Relaxed structures: BaVO3

In BaVO3, every V atom was replaced by Cr or Mn. Each began in the structure of BaVO3, and the atoms and the lattice relaxed within its symmetry.

BaVO3 (P-3m1), unstable to distortion according to a learned potential, relaxed in r2SCAN:
{"group": "P-3m1", "cell": {"a": 5.651, "c": 11.349}, "sites": [["Ba", "1a", 0, 0, 0], ["Ba", "2d", "1/3", "2/3", 0.2099], ["Ba", "2d", "1/3", "2/3", 0.5928], ["O", "3e", 0, 0.5, 0], ["O", "6i", 0.1535, 0.3069, 0.3965], ["O", "6i", 0.1667, 0.3334, 0.8034], ["V", "1b", 0, 0, 0.5], ["V", "2c", 0, 0, 0.2846], ["V", "2d", "1/3", "2/3", 0.9064]]}

BaVO3 (P-3m1), unstable to distortion according to a learned potential, relaxed in PBEsol:
{"group": "P-3m1", "cell": {"a": 5.603, "c": 11.291}, "sites": [["Ba", "1a", 0, 0, 0], ["Ba", "2d", "1/3", "2/3", 0.2096], ["Ba", "2d", "1/3", "2/3", 0.5926], ["O", "3e", 0, 0.5, 0], ["O", "6i", 0.1546, 0.3092, 0.3963], ["O", "6i", 0.1671, 0.3341, 0.804], ["V", "1b", 0, 0, 0.5], ["V", "2c", 0, 0, 0.2838], ["V", "2d", "1/3", "2/3", 0.9062]]}

BaCrO3 (P-3m1), spin-polarized, not the ground state, relaxed in PBEsol:
{"group": "P-3m1", "cell": {"a": 5.568, "c": 11.381}, "sites": [["Ba", "1a", 0, 0, 0], ["Ba", "2d", "1/3", "2/3", 0.2037], ["Ba", "2d", "1/3", "2/3", 0.5974], ["Cr", "1b", 0, 0, 0.5], ["Cr", "2c", 0, 0, 0.2831], ["Cr", "2d", "1/3", "2/3", 0.9041], ["O", "3e", 0, 0.5, 0], ["O", "6i", 0.1506, 0.3012, 0.3946], ["O", "6i", 0.1685, 0.3369, 0.8044]]}

BaMnO3 (P-3m1), spin-polarized, not the ground state, relaxed in PBEsol:
{"group": "P-3m1", "cell": {"a": 5.566, "c": 11.393}, "sites": [["Ba", "1a", 0, 0, 0], ["Ba", "2d", "1/3", "2/3", 0.2047], ["Ba", "2d", "1/3", "2/3", 0.5985], ["Mn", "1b", 0, 0, 0.5], ["Mn", "2c", 0, 0, 0.28], ["Mn", "2d", "1/3", "2/3", 0.9055], ["O", "3e", 0, 0.5, 0], ["O", "6i", 0.1482, 0.2965, 0.393], ["O", "6i", 0.1705, 0.3409, 0.8037]]}

BaCrO3 (P-3m1), held on the lattice of BaVO3, spin-polarized, relaxed in r2SCAN:
{"group": "P-3m1", "cell": {"a": 5.651, "c": 11.349}, "sites": [["Ba", "1a", 0, 0, 0], ["Ba", "2d", "1/3", "2/3", 0.2041], ["Ba", "2d", "1/3", "2/3", 0.5967], ["Cr", "1b", 0, 0, 0.5], ["Cr", "2c", 0, 0, 0.2821], ["Cr", "2d", "1/3", "2/3", 0.9045], ["O", "3e", 0, 0.5, 0], ["O", "6i", 0.1488, 0.2976, 0.3955], ["O", "6i", 0.1673, 0.3347, 0.8034]]}

BaCrO3 (P-3m1), held on the lattice of BaVO3, spin-polarized, relaxed in PBEsol:
{"group": "P-3m1", "cell": {"a": 5.604, "c": 11.29}, "sites": [["Ba", "1a", 0, 0, 0], ["Ba", "2d", "1/3", "2/3", 0.2042], ["Ba", "2d", "1/3", "2/3", 0.5969], ["Cr", "1b", 0, 0, 0.5], ["Cr", "2c", 0, 0, 0.2824], ["Cr", "2d", "1/3", "2/3", 0.9042], ["O", "3e", 0, 0.5, 0], ["O", "6i", 0.15, 0.3, 0.3945], ["O", "6i", 0.1685, 0.337, 0.8043]]}
